Relaxed structures from a DFT study of Si on Al's site in AlSb (F-43m)

They can include metastable forms and reference structures, such as a clean host or a free molecule. Learned potentials proposed many of the starting structures, and made any amorphous part.

A periodic cell (Al26Sb27Si, charge +1), relaxed in r2SCAN+rVV10:
54
Lattice="9.2372 0 -9.2372 0 9.2372 -9.2372 9.2372 9.2372 0" pbc="T T T"
Sb 16.961 16.957 -16.961
Sb 10.76 10.76 -16.949
Sb 13.862 13.865 -16.927
Sb 13.858 10.79 -13.852
Sb 10.785 13.864 -13.85
Sb 16.928 13.863 -13.859
Sb 13.856 16.938 -13.856
Sb 10.778 7.702 -13.839
Sb 7.701 10.775 -13.845
Al 6.159 6.165 -12.314
Al 9.237 9.237 -12.304
Al 12.312 12.315 -12.308
Sb 10.771 4.632 -10.773
Sb 7.695 7.7 -10.776
Sb 13.84 7.699 -10.778
Sb 4.628 10.776 -10.77
Sb 10.776 10.778 -10.775
Sb 16.953 10.756 -10.761
Sb 7.697 13.839 -10.776
Sb 13.851 13.865 -10.781
Sb 10.752 16.959 -10.75
Si 9.239 0.009 -9.235
Al 6.152 3.084 -9.212
Al 3.083 6.156 -9.202
Al 9.237 6.171 -9.236
Al 6.168 9.237 -9.235
Al 12.306 9.236 -9.238
Al 9.239 12.307 -9.235
Sb 7.7 4.63 -7.703
Sb 4.633 7.702 -7.694
Sb 10.778 7.699 -7.697
Sb 7.699 10.778 -7.697
Sb 13.845 10.774 -7.703
Sb 10.778 13.843 -7.694
Al 6.158 0.027 -6.157
Al 3.084 3.075 -6.154
Al 9.208 3.088 -6.15
Al 6.154 6.147 -6.155
Al 0.033 6.156 -6.151
Al 12.316 6.166 -6.158
Al 9.236 9.234 -6.167
Al 6.165 12.314 -6.163
Al 3.087 9.207 -6.147
Sb 4.618 4.615 -4.619
Sb 7.698 7.695 -4.633
Sb 10.773 10.773 -4.63
Al 3.082 0.027 -3.079
Al 0.029 3.084 -3.085
Al 6.153 3.075 -3.082
Al 3.082 6.148 -3.082
Al 9.207 6.152 -3.079
Al 6.152 9.201 -3.087
Al 3.083 3.088 -0.025
Al 6.155 6.154 -0.033

A periodic cell (Al26Sb27Si, charge -1), relaxed in r2SCAN+rVV10:
54
Lattice="9.2372 0 -9.2372 0 9.2372 -9.2372 9.2372 9.2372 0" pbc="T T T"
Al 15.373 15.383 -18.451
Al 12.231 12.236 -18.374
Sb 10.539 10.593 -17.171
Sb 13.817 13.829 -16.935
Sb 16.898 16.923 -16.905
Al 12.21 9.36 -15.5
Al 9.339 12.243 -15.477
Al 9.253 6.173 -15.373
Al 6.178 9.276 -15.353
Al 15.38 12.335 -15.379
Al 12.342 15.39 -15.368
Sb 10.8 7.742 -13.864
Sb 13.82 10.78 -13.889
Sb 10.774 13.839 -13.888
Sb 7.738 10.825 -13.844
Sb 16.951 13.848 -13.829
Sb 13.889 16.944 -13.822
Al 6.192 6.162 -12.282
Al 12.323 6.198 -12.301
Al 3.122 9.275 -12.293
Al 9.251 9.252 -12.308
Al 15.392 9.301 -12.32
Al 6.184 12.339 -12.291
Al 12.332 12.341 -12.331
Al 9.262 15.397 -12.327
Sb 13.869 7.736 -10.759
Sb 10.798 10.799 -10.769
Sb 7.724 13.875 -10.751
Sb 13.881 13.853 -10.758
Sb 10.806 16.935 -10.796
Sb 10.818 4.63 -10.749
Sb 7.725 7.715 -10.749
Sb 4.633 10.825 -10.736
Sb 16.981 10.767 -10.727
Al 6.191 3.083 -9.192
Al 3.103 6.176 -9.215
Al 9.257 6.155 -9.218
Al 6.168 9.252 -9.223
Al 12.323 9.254 -9.218
Al 9.254 12.322 -9.223
Sb 7.725 4.632 -7.654
Sb 4.613 7.746 -7.669
Sb 10.799 7.705 -7.677
Sb 7.708 10.799 -7.676
Sb 13.862 10.795 -7.667
Sb 10.79 13.873 -7.684
Al 9.262 9.256 -6.151
Al 3.107 3.12 -6.131
Al 6.176 6.201 -6.148
Sb 4.647 4.66 -4.59
Sb 7.719 7.74 -4.606
Sb 10.811 10.796 -4.61
Al 0.044 3.079 -3.044
Si 8.262 8.201 -0.968

A periodic cell (Al26Sb27Si, charge -3), relaxed in r2SCAN+rVV10:
54
Lattice="9.2372 0 -9.2372 0 9.2372 -9.2372 9.2372 9.2372 0" pbc="T T T"
Al 15.408 15.414 -18.322
Sb 17.09 17.058 -17.08
Sb 13.751 13.727 -17.031
Sb 10.544 10.646 -16.929
Al 15.481 18.412 -15.484
Al 12.23 9.288 -15.38
Al 9.181 12.3 -15.352
Al 15.356 12.369 -15.373
Al 12.323 15.313 -15.43
Al 18.332 15.418 -15.398
Sb 13.943 16.857 -13.964
Sb 10.759 7.649 -13.848
Sb 7.664 10.769 -13.815
Sb 13.825 10.789 -13.834
Sb 16.992 13.753 -13.769
Sb 10.721 13.883 -13.835
Al 3.222 9.199 -12.422
Al 12.296 6.138 -12.275
Al 9.23 9.211 -12.313
Al 12.281 12.336 -12.309
Al 6.225 12.357 -12.282
Al 15.401 15.329 -12.328
Al 15.376 9.31 -12.219
Sb 10.75 4.594 -10.751
Sb 7.688 7.658 -10.766
Sb 4.687 10.77 -10.819
Sb 10.761 10.767 -10.76
Sb 10.86 17.028 -10.837
Sb 13.861 7.662 -10.742
Sb 7.717 13.934 -10.737
Sb 13.785 13.897 -10.745
Sb 16.926 10.678 -10.543
Al 2.893 12.03 -9.301
Al 9.201 6.097 -9.213
Al 3.06 6.235 -9.202
Al 6.191 9.249 -9.237
Al 12.305 9.209 -9.221
Al 15.272 12.289 -9.228
Al 9.245 12.35 -9.223
Sb 7.612 4.606 -7.669
Sb 10.747 7.657 -7.686
Sb 4.606 7.774 -7.665
Sb 7.699 10.813 -7.673
Sb 10.756 13.919 -7.675
Sb 13.793 10.768 -7.643
Al 9.248 9.249 -6.152
Al 12.283 12.343 -6.162
Al 6.129 6.198 -6.129
Sb 4.618 4.623 -4.593
Sb 7.66 7.773 -4.593
Sb 10.809 10.766 -4.61
Al 9.227 6.249 -3.06
Al 9.246 12.087 -2.902
Si 1.248 1.068 -1.242

A periodic cell (Al26Sb27Si, charge -2, atomic moments summing to 0.3 μB), relaxed in r2SCAN+rVV10:
54
Lattice="9.2372 0 -9.2372 0 9.2372 -9.2372 9.2372 9.2372 0" pbc="T T T"
Al 15.418 15.43 -18.333
Sb 17.088 17.079 -17.095
Sb 13.775 13.771 -17.004
Sb 10.583 10.643 -16.929
Al 15.478 18.397 -15.476
Al 12.263 9.25 -15.387
Al 9.194 12.294 -15.352
Al 15.355 12.349 -15.382
Al 12.322 15.336 -15.415
Al 18.345 15.446 -15.428
Sb 10.75 7.664 -13.853
Sb 13.925 16.877 -13.94
Sb 7.648 10.77 -13.825
Sb 13.843 10.769 -13.836
Sb 16.961 13.808 -13.819
Sb 10.751 13.86 -13.833
Al 12.407 18.42 -12.401
Al 12.295 6.161 -12.281
Al 9.226 9.228 -12.319
Al 15.402 9.256 -12.256
Al 6.171 12.334 -12.276
Al 12.304 12.315 -12.301
Al 15.395 15.35 -12.321
Al 18.454 12.205 -12.217
Sb 10.742 4.623 -10.757
Sb 7.678 7.684 -10.771
Sb 4.619 10.763 -10.794
Sb 10.764 10.766 -10.763
Sb 10.846 16.966 -10.821
Sb 13.865 7.674 -10.741
Sb 7.685 13.902 -10.736
Sb 13.83 13.859 -10.744
Sb 16.948 10.694 -10.617
Al 9.212 6.149 -9.215
Al 3.071 6.181 -9.203
Al 6.16 9.249 -9.236
Al 12.321 9.231 -9.222
Al 9.237 12.336 -9.23
Al 15.348 12.299 -9.194
Sb 7.663 4.621 -7.662
Sb 4.616 7.729 -7.673
Sb 10.768 7.685 -7.68
Sb 7.687 10.8 -7.682
Sb 10.745 13.895 -7.671
Sb 13.828 10.772 -7.644
Al 9.242 9.253 -6.151
Al 12.282 12.329 -6.154
Al 6.136 6.17 -6.124
Sb 4.6 4.619 -4.591
Sb 7.686 7.729 -4.603
Sb 10.788 10.768 -4.596
Al 9.223 6.192 -3.055
Si 1.127 1.015 -1.142
Al 2.916 2.9 -0.021

A periodic cell (Al26Sb27Si, atomic moments summing to 0.4 μB), relaxed in r2SCAN+rVV10:
54
Lattice="9.2372 0 -9.2372 0 9.2372 -9.2372 9.2372 9.2372 0" pbc="T T T"
Al 15.393 15.4 -18.458
Sb 10.733 10.753 -16.982
Sb 13.844 13.84 -16.939
Sb 16.899 16.968 -16.887
Al 9.228 6.162 -15.386
Al 12.317 15.385 -15.392
Sb 13.852 10.767 -13.859
Sb 10.771 13.839 -13.866
Sb 13.857 16.922 -13.854
Sb 10.771 7.7 -13.85
Sb 7.688 10.783 -13.846
Sb 16.938 13.843 -13.847
Al 9.234 9.243 -12.312
Al 6.168 12.333 -12.306
Al 12.318 12.313 -12.317
Al 9.253 15.402 -12.316
Al 15.398 15.388 -12.315
Sb 10.778 4.638 -10.777
Sb 7.695 7.699 -10.779
Sb 13.856 7.701 -10.766
Sb 4.629 10.783 -10.785
Sb 10.777 10.781 -10.776
Sb 13.865 13.845 -10.775
Sb 7.708 13.878 -10.766
Sb 10.828 16.966 -10.809
Sb 16.963 10.779 -10.743
Si 9.221 18.413 -9.253
Al 6.165 3.075 -9.212
Al 3.09 6.161 -9.246
Al 9.239 6.171 -9.235
Al 6.162 9.241 -9.239
Al 12.314 9.241 -9.232
Al 9.239 12.319 -9.235
Sb 7.697 4.639 -7.696
Sb 4.625 7.699 -7.701
Sb 10.782 7.699 -7.691
Sb 7.698 10.781 -7.696
Sb 13.848 10.782 -7.689
Sb 10.769 13.878 -7.705
Al 9.212 3.064 -6.173
Al 3.063 9.222 -6.174
Al 9.241 9.241 -6.158
Al 6.157 12.313 -6.157
Al 12.308 12.329 -6.165
Al 6.132 0.006 -6.129
Al 6.157 6.163 -6.149
Sb 4.618 4.62 -4.618
Sb 7.707 7.701 -4.615
Sb 10.785 10.781 -4.623
Al 3.108 0.005 -3.104
Al 0.022 3.073 -3.068
Al 3.086 6.164 -3.08
Al 6.17 9.228 -3.065
Al 3.065 3.064 -0.026

A periodic cell (Al26Sb27Si, charge -2, atomic moments summing to 0.3 μB), relaxed in r2SCAN+rVV10:
54
Lattice="9.2372 0 -9.2372 0 9.2372 -9.2372 9.2372 9.2372 0" pbc="T T T"
Al 12.218 12.229 -18.388
Al 15.363 15.379 -18.417
Sb 10.549 10.574 -17.165
Sb 13.805 13.806 -16.928
Sb 16.901 16.956 -16.919
Al 12.241 9.38 -15.472
Al 9.328 12.232 -15.494
Al 9.226 6.184 -15.39
Al 6.155 9.255 -15.365
Al 15.367 12.313 -15.359
Al 12.337 15.384 -15.374
Sb 10.788 7.748 -13.881
Sb 7.715 10.829 -13.863
Sb 10.783 13.811 -13.901
Sb 13.894 10.72 -13.813
Sb 16.949 13.849 -13.836
Sb 13.88 16.949 -13.835
Al 6.176 6.161 -12.299
Al 12.307 6.212 -12.306
Al 3.117 9.253 -12.316
Al 9.236 9.259 -12.328
Al 12.35 12.316 -12.342
Al 6.18 12.351 -12.298
Al 9.3 15.386 -12.339
Al 15.514 9.241 -12.195
Sb 10.811 4.634 -10.764
Sb 7.71 7.72 -10.764
Sb 4.617 10.83 -10.76
Sb 10.78 10.805 -10.779
Sb 7.717 13.898 -10.758
Sb 13.875 13.853 -10.762
Sb 10.792 16.969 -10.801
Sb 13.855 7.718 -10.736
Sb 17.084 10.749 -10.621
Al 6.186 3.069 -9.206
Al 3.085 6.188 -9.248
Al 9.244 6.154 -9.23
Al 6.147 9.259 -9.237
Al 12.302 9.251 -9.226
Al 9.241 12.335 -9.232
Sb 7.71 4.635 -7.662
Sb 4.598 7.746 -7.683
Sb 10.786 7.702 -7.682
Sb 7.696 10.804 -7.691
Sb 13.847 10.798 -7.678
Sb 10.782 13.889 -7.693
Al 6.17 6.21 -6.161
Al 9.248 9.254 -6.164
Al 3.094 3.121 -6.141
Sb 4.634 4.672 -4.6
Sb 7.738 7.717 -4.614
Sb 10.799 10.798 -4.62
Al 0.029 3.066 -3.045
Si 8.226 8.09 -1.005

A periodic cell (Al63Sb64Si, charge +1), relaxed in r2SCAN+rVV10:
128
Lattice="-12.3163 0 12.3163 0 12.3163 12.3163 -12.3163 12.3163 0" pbc="T T T"
Al -3.082 3.083 0.024
Al -6.158 6.157 0.003
Al -9.235 9.237 0.032
Al -3.079 0.028 3.079
Al -0.026 3.085 3.083
Al -9.231 6.15 3.085
Al -3.086 6.156 3.082
Al -12.285 9.238 3.08
Al -6.153 9.229 3.089
Al -9.233 12.291 3.084
Sb -4.619 4.61 4.617
Sb -7.695 7.69 4.623
Sb -10.772 10.776 4.63
Sb -13.853 13.854 4.626
Al -6.158 0.002 6.158
Al -3.081 3.079 6.162
Al -6.158 6.147 6.158
Al -12.312 6.157 6.158
Al -0.005 6.155 6.158
Al -15.388 9.244 6.161
Al -9.229 9.23 6.163
Al -3.087 9.227 6.153
Al -12.312 12.318 6.167
Al -6.159 12.314 6.159
Al -9.237 15.398 6.164
Sb -7.699 4.61 7.698
Sb -10.778 7.699 7.699
Sb -4.621 7.689 7.695
Sb -13.853 10.782 7.704
Sb -7.698 10.778 7.699
Sb -16.934 13.854 7.699
Sb -10.776 13.86 7.703
Sb -13.856 16.931 7.7
Al -9.236 0.028 9.237
Al -12.291 3.083 9.234
Al -6.155 3.079 9.236
Al -15.394 6.166 9.237
Al -9.234 6.159 9.231
Al -3.086 6.15 9.233
Al -18.472 9.243 9.244
Al -12.315 9.24 9.24
Al -6.164 9.227 9.229
Al -0.03 9.235 9.236
Al -15.392 12.322 9.243
Al -9.24 12.315 9.237
Al -3.083 12.288 9.232
Al -12.318 15.394 9.242
Al -6.162 15.397 9.236
Al -9.24 18.475 9.241
Sb -10.778 4.627 10.777
Sb -13.856 7.703 10.777
Sb -7.701 7.696 10.776
Sb -16.928 10.78 10.781
Sb -10.78 10.781 10.777
Sb -4.631 10.774 10.771
Sb -20.006 13.854 10.783
Sb -13.857 13.86 10.784
Sb -7.702 13.858 10.773
Sb -16.936 16.932 10.78
Sb -10.774 16.93 10.777
Sb -13.856 20.001 10.776
Si -12.314 0.002 12.317
Al -9.235 3.085 12.293
Al -12.316 6.169 12.317
Al -6.16 6.158 12.313
Al -15.393 9.239 12.321
Al -9.242 9.238 12.311
Al -3.081 9.236 12.284
Al -18.464 12.317 12.323
Al -12.318 12.317 12.316
Al -6.169 12.316 12.31
Al -15.396 15.396 12.321
Al -9.24 15.39 12.32
Al -12.315 18.464 12.317
Sb -7.704 10.775 13.85
Sb -23.118 13.833 13.833
Sb -4.626 13.853 13.85
Sb -13.83 23.119 13.827
Sb -13.855 4.626 13.854
Sb -16.935 7.697 13.855
Sb -10.776 7.703 13.856
Sb -20.003 10.776 13.862
Sb -13.854 10.78 13.854
Sb -10.779 13.849 13.856
Sb -16.932 13.859 13.863
Sb -20.021 16.931 13.863
Sb -13.855 16.932 13.86
Sb -7.698 16.93 13.853
Sb -16.927 20.022 13.856
Sb -10.775 20.002 13.857
Al -9.237 6.166 15.396
Al -12.322 9.236 15.393
Al -6.16 9.242 15.389
Al -15.395 12.314 15.395
Al -9.239 12.313 15.393
Al -18.472 15.398 15.398
Al -12.314 15.391 15.394
Al -6.161 15.394 15.395
Al -15.392 18.476 15.393
Sb -13.858 7.693 16.932
Sb -16.934 10.778 16.936
Sb -10.78 10.774 16.929
Sb -20.021 13.863 16.93
Sb -13.859 13.858 16.931
Sb -7.699 13.852 16.932
Sb -23.086 16.93 16.928
Sb -16.936 16.944 16.936
Sb -10.778 16.93 16.934
Sb -20.012 20.022 16.936
Sb -13.855 20.024 16.927
Sb -16.926 23.09 16.926
Al -9.243 9.24 18.473
Al -12.321 12.314 18.463
Al -15.396 15.398 18.47
Al -9.235 15.393 18.471
Al -18.473 18.484 18.475
Sb -13.859 10.773 20.003
Sb -16.928 13.862 20.02
Sb -10.781 13.852 20.005
Sb -20.012 16.944 20.013
Sb -13.861 16.929 20.021
Sb -23.094 20.02 20.021
Sb -16.935 20.024 20.013
Sb -20.022 23.09 20.022
Sb -13.831 13.829 23.117
Sb -16.928 16.93 23.086
Sb -20.022 20.023 23.093
Sb -23.119 23.118 23.119

A periodic cell (Al63Sb64Si, charge -1), relaxed in r2SCAN+rVV10:
128
Lattice="-12.3163 0 12.3163 0 12.3163 12.3163 -12.3163 12.3163 0" pbc="T T T"
Al -3.06 3.067 0.034
Al -9.239 9.246 0.024
Al -3.066 0.028 3.079
Al -6.157 3.091 3.081
Al -9.239 6.171 3.079
Al -12.295 9.246 3.076
Sb -4.617 4.633 4.619
Sb -7.7 7.711 4.617
Sb -10.76 10.806 4.591
Sb -13.83 13.888 4.595
Al -3.073 3.077 6.145
Al -9.254 9.253 6.142
Al -12.326 12.313 6.134
Al -9.236 3.091 6.16
Al -6.158 6.173 6.158
Sb -7.697 4.632 7.698
Sb -10.787 7.7 7.685
Sb -4.618 7.713 7.697
Sb -13.861 10.778 7.689
Sb -7.708 10.78 7.686
Sb -16.943 13.863 7.689
Sb -10.784 13.853 7.68
Sb -13.862 16.939 7.687
Al -6.172 3.077 9.243
Al -9.252 6.16 9.239
Al -3.083 6.158 9.234
Al -12.325 9.235 9.232
Al -6.168 9.25 9.234
Al -15.404 12.318 9.228
Al -9.244 12.322 9.227
Al -12.319 15.395 9.222
Al -9.237 0.029 9.253
Al -12.283 3.067 9.257
Sb -10.746 4.601 10.799
Sb -13.855 7.689 10.779
Sb -7.707 7.702 10.768
Sb -16.943 10.78 10.773
Sb -10.784 10.78 10.77
Sb -4.628 10.783 10.771
Sb -20.037 13.889 10.804
Sb -13.865 13.864 10.767
Sb -7.706 13.862 10.772
Sb -16.946 16.94 10.771
Sb -10.781 16.937 10.763
Sb -13.864 20.01 10.771
Si -0.979 11.324 11.337
Al -12.321 6.131 12.312
Al -6.192 6.14 12.317
Al -15.4 9.237 12.309
Al -9.248 9.234 12.316
Al -3.081 9.245 12.323
Al -18.499 12.313 12.309
Al -12.324 12.323 12.309
Al -6.173 12.31 12.308
Al -15.411 15.395 12.314
Al -9.241 15.405 12.31
Al -12.333 18.465 12.301
Al -21.641 15.315 12.427
Sb -23.295 13.661 13.655
Sb -16.947 7.702 13.847
Sb -10.783 7.684 13.85
Sb -16.952 13.854 13.849
Sb -20.039 16.915 13.85
Sb -16.962 19.996 13.835
Sb -10.789 20.003 13.844
Sb -13.834 4.601 13.887
Sb -20.041 10.806 13.875
Sb -13.862 10.782 13.851
Sb -7.707 10.774 13.858
Sb -10.782 13.865 13.851
Sb -4.635 13.851 13.857
Sb -13.871 16.937 13.853
Sb -7.702 16.944 13.855
Sb -13.846 23.102 13.861
Al -21.647 12.425 15.303
Al -24.521 15.316 15.31
Al -15.391 6.162 15.383
Al -12.315 9.236 15.385
Al -18.488 9.254 15.382
Al -15.404 12.325 15.39
Al -9.237 12.326 15.394
Al -18.49 15.398 15.396
Al -12.323 15.405 15.392
Al -21.552 18.467 15.399
Al -15.417 18.48 15.387
Al -18.474 21.542 15.389
Sb -13.861 7.705 16.928
Sb -16.944 10.782 16.927
Sb -10.773 10.777 16.926
Sb -20.045 13.852 16.905
Sb -13.86 13.864 16.93
Sb -7.695 13.864 16.938
Sb -23.1 16.917 16.913
Sb -16.936 16.929 16.932
Sb -10.778 16.944 16.932
Sb -20.02 20.02 16.938
Sb -13.859 20.017 16.918
Sb -16.926 23.091 16.921
Al -12.315 6.142 18.445
Al -18.506 12.325 18.444
Al -15.396 9.251 18.467
Al -12.324 12.31 18.461
Al -21.554 15.398 18.46
Al -15.408 15.389 18.48
Al -18.482 18.466 18.47
Al -12.333 18.469 18.475
Al -21.565 21.546 18.482
Al -15.399 21.546 18.472
Al -18.477 24.622 18.473
Sb -13.859 10.785 20.007
Sb -16.963 13.843 19.989
Sb -10.775 13.851 19.999
Sb -20.019 16.93 20.015
Sb -13.852 16.91 20.029
Sb -23.117 19.999 19.994
Sb -16.937 19.999 20.014
Sb -20.027 23.091 20.026
Al -18.472 15.39 21.543
Al -21.563 18.481 21.535
Al -12.312 9.25 21.56
Al -15.397 12.337 21.553
Al -15.392 18.461 21.558
Al -18.477 21.546 21.554
Sb -13.839 13.848 23.112
Sb -16.921 16.911 23.098
Sb -20.03 20.017 23.091
Sb -23.086 23.106 23.11
Al -18.474 18.47 24.619

A periodic cell (Al63Sb64Si, atomic moments summing to 0.4 μB), relaxed in r2SCAN+rVV10:
128
Lattice="-12.3163 0 12.3163 0 12.3163 12.3163 -12.3163 12.3163 0" pbc="T T T"
Al -3.072 3.072 0.016
Al -6.154 6.152 -0.001
Al -3.093 0.005 3.089
Al -6.163 3.095 3.081
Al -0.017 3.068 3.067
Al -9.239 6.176 3.078
Al -12.318 9.232 3.09
Al -9.247 12.3 3.068
Sb -4.622 4.635 4.62
Sb -7.698 7.714 4.619
Sb -10.784 10.778 4.62
Sb -13.866 13.859 4.623
Al -6.159 0.002 6.157
Al -9.235 3.096 6.155
Al -3.083 3.094 6.16
Al -12.318 6.153 6.163
Al -6.157 6.178 6.16
Al -9.24 9.245 6.161
Al -12.323 12.318 6.16
Al -6.158 12.312 6.159
Al -9.241 15.38 6.15
Sb -7.695 4.636 7.696
Sb -10.779 7.701 7.694
Sb -4.615 7.714 7.703
Sb -13.862 10.776 7.695
Sb -7.7 10.78 7.703
Sb -16.937 13.867 7.694
Sb -10.78 13.853 7.701
Sb -13.856 16.944 7.703
Al -9.225 0.008 9.225
Al -12.299 3.073 9.243
Al -6.154 3.094 9.234
Al -9.237 6.17 9.235
Al -3.076 6.172 9.241
Al -12.323 9.233 9.233
Al -6.16 9.244 9.243
Al -15.401 12.32 9.232
Al -9.245 12.312 9.244
Al -3.068 12.3 9.249
Al -12.318 15.397 9.237
Al -6.154 15.381 9.239
Al -9.236 18.461 9.234
Sb -10.774 4.627 10.773
Sb -13.861 7.691 10.771
Sb -7.695 7.7 10.78
Sb -16.937 10.775 10.769
Sb -10.786 10.767 10.779
Sb -4.622 10.779 10.785
Sb -20.004 13.859 10.769
Sb -13.861 13.859 10.772
Sb -7.705 13.855 10.78
Sb -16.929 16.943 10.778
Sb -10.781 16.935 10.78
Sb -13.852 20.026 10.783
Al -9.246 3.07 12.297
Al -12.317 6.161 12.315
Al -6.165 6.152 12.319
Al -21.542 9.234 12.315
Al -15.397 9.235 12.31
Al -9.238 9.235 12.319
Al -3.088 9.236 12.319
Al -18.47 12.317 12.312
Al -12.322 12.317 12.311
Al -6.165 12.318 12.321
Al -15.394 15.398 12.316
Al -9.243 15.395 12.321
Al -12.315 18.481 12.317
Si -12.321 24.614 12.315
Sb -13.851 10.767 13.848
Sb -23.103 13.845 13.839
Sb -20.021 16.916 13.849
Sb -13.859 4.627 13.858
Sb -16.937 7.701 13.852
Sb -10.774 7.692 13.859
Sb -20.009 10.777 13.85
Sb -7.7 10.774 13.862
Sb -16.931 13.854 13.854
Sb -10.786 13.854 13.857
Sb -4.628 13.86 13.863
Sb -13.851 16.936 13.853
Sb -7.707 16.945 13.856
Sb -16.936 20.005 13.859
Sb -10.78 20.028 13.852
Sb -13.874 23.083 13.877
Al -15.397 6.169 15.396
Al -18.47 9.243 15.395
Al -12.313 9.234 15.396
Al -15.388 12.312 15.389
Al -9.237 12.322 15.398
Al -18.483 15.381 15.392
Al -12.315 15.399 15.397
Al -21.557 18.456 15.391
Al -15.399 18.462 15.397
Al -18.481 21.541 15.397
Sb -13.854 7.701 16.938
Sb -16.929 10.78 16.933
Sb -10.772 10.774 16.936
Sb -20.022 13.839 16.927
Sb -13.853 13.854 16.932
Sb -7.697 13.868 16.937
Sb -23.099 16.916 16.927
Sb -16.933 16.911 16.931
Sb -10.775 16.946 16.928
Sb -20.013 19.989 16.935
Sb -13.862 20.002 16.935
Sb -16.94 23.081 16.939
Al -12.314 6.152 18.468
Al -15.391 9.244 18.475
Al -12.311 12.318 18.471
Al -15.394 15.381 18.482
Al -18.474 18.448 18.473
Al -21.551 21.541 18.469
Al -15.398 21.54 18.479
Sb -13.847 10.778 20.013
Sb -16.926 13.839 20.025
Sb -10.769 13.861 20.006
Sb -20.017 16.912 20.015
Sb -13.85 16.918 20.017
Sb -23.09 20.006 20.015
Sb -16.935 19.988 20.013
Sb -20.01 23.082 20.01
Al -12.314 9.236 21.549
Al -18.469 21.54 21.549
Al -15.392 18.454 21.556
Sb -13.844 13.852 23.102
Sb -16.932 16.918 23.097
Sb -20.014 20.002 23.086
Sb -23.071 23.088 23.076

A periodic cell (Al26Sb27Si, charge -1), relaxed in r2SCAN+rVV10:
54
Lattice="9.2372 0 -9.2372 0 9.2372 -9.2372 9.2372 9.2372 0" pbc="T T T"
Al 15.391 15.421 -18.385
Sb 10.65 10.663 -17.078
Sb 13.819 13.795 -16.959
Sb 16.813 16.988 -16.759
Al 12.315 15.347 -15.398
Al 18.419 15.409 -15.369
Sb 10.764 7.702 -13.852
Sb 13.841 10.737 -13.882
Sb 10.754 13.792 -13.898
Sb 13.86 16.872 -13.854
Sb 7.677 10.813 -13.832
Sb 16.953 13.803 -13.839
Al 3.186 9.259 -12.396
Al 12.337 6.192 -12.306
Al 9.226 9.254 -12.317
Al 15.429 9.262 -12.288
Al 12.326 12.301 -12.334
Al 9.333 15.424 -12.32
Al 15.41 15.351 -12.314
Sb 10.967 16.988 -10.896
Sb 10.792 4.643 -10.781
Sb 7.693 7.696 -10.788
Sb 4.657 10.814 -10.803
Sb 10.779 10.785 -10.771
Sb 13.886 13.801 -10.77
Sb 13.883 7.716 -10.747
Sb 16.993 10.778 -10.716
Sb 7.739 13.961 -10.74
Al 12.363 15.407 -9.3
Si 9.157 18.218 -9.321
Al 6.198 3.054 -9.212
Al 9.246 6.174 -9.239
Al 6.167 9.253 -9.249
Al 12.329 9.256 -9.219
Al 9.252 12.349 -9.236
Sb 7.706 4.643 -7.691
Sb 4.633 7.703 -7.711
Sb 10.796 7.698 -7.687
Sb 7.718 10.787 -7.704
Sb 13.848 10.808 -7.665
Sb 10.77 13.944 -7.719
Al 9.22 3.003 -6.229
Al 3.064 3.145 -6.179
Al 3.026 9.227 -6.214
Al 9.265 9.254 -6.15
Al 6.152 12.301 -6.159
Al 6.078 0.019 -6.058
Al 6.182 6.191 -6.145
Sb 4.632 4.651 -4.616
Sb 7.736 7.717 -4.595
Sb 10.815 10.807 -4.629
Al 0.025 3.051 -3.044
Al 6.205 3.163 -3.044
Al 3.022 3.008 -0.027

A periodic cell (Al26Sb27Si, charge +1), relaxed in HSE06:
54
Lattice="9.2372 0 -9.2372 0 9.2372 -9.2372 9.2372 9.2372 0" pbc="T T T"
Sb 16.961 16.957 -16.961
Sb 10.76 10.76 -16.949
Sb 13.862 13.865 -16.927
Sb 13.858 10.79 -13.852
Sb 10.785 13.864 -13.85
Sb 16.928 13.863 -13.859
Sb 13.856 16.938 -13.856
Sb 10.778 7.702 -13.839
Sb 7.701 10.775 -13.845
Al 6.159 6.165 -12.314
Al 9.237 9.237 -12.304
Al 12.312 12.315 -12.308
Sb 10.771 4.632 -10.773
Sb 7.695 7.7 -10.776
Sb 13.84 7.699 -10.778
Sb 4.628 10.776 -10.77
Sb 10.776 10.778 -10.775
Sb 16.953 10.756 -10.761
Sb 7.697 13.839 -10.776
Sb 13.851 13.865 -10.781
Sb 10.752 16.959 -10.75
Si 9.239 0.009 -9.235
Al 6.152 3.084 -9.212
Al 3.083 6.156 -9.202
Al 9.237 6.171 -9.236
Al 6.168 9.237 -9.235
Al 12.306 9.236 -9.238
Al 9.239 12.307 -9.235
Sb 7.7 4.63 -7.703
Sb 4.633 7.702 -7.694
Sb 10.778 7.699 -7.697
Sb 7.699 10.778 -7.697
Sb 13.845 10.774 -7.703
Sb 10.778 13.843 -7.694
Al 6.158 0.027 -6.157
Al 3.084 3.075 -6.154
Al 9.208 3.088 -6.15
Al 6.154 6.147 -6.155
Al 0.033 6.156 -6.151
Al 12.316 6.166 -6.158
Al 9.236 9.234 -6.167
Al 6.165 12.314 -6.163
Al 3.087 9.207 -6.147
Sb 4.618 4.615 -4.619
Sb 7.698 7.695 -4.633
Sb 10.773 10.773 -4.63
Al 3.082 0.027 -3.079
Al 0.029 3.084 -3.085
Al 6.153 3.075 -3.082
Al 3.082 6.148 -3.082
Al 9.207 6.152 -3.079
Al 6.152 9.201 -3.087
Al 3.083 3.088 -0.025
Al 6.155 6.154 -0.033
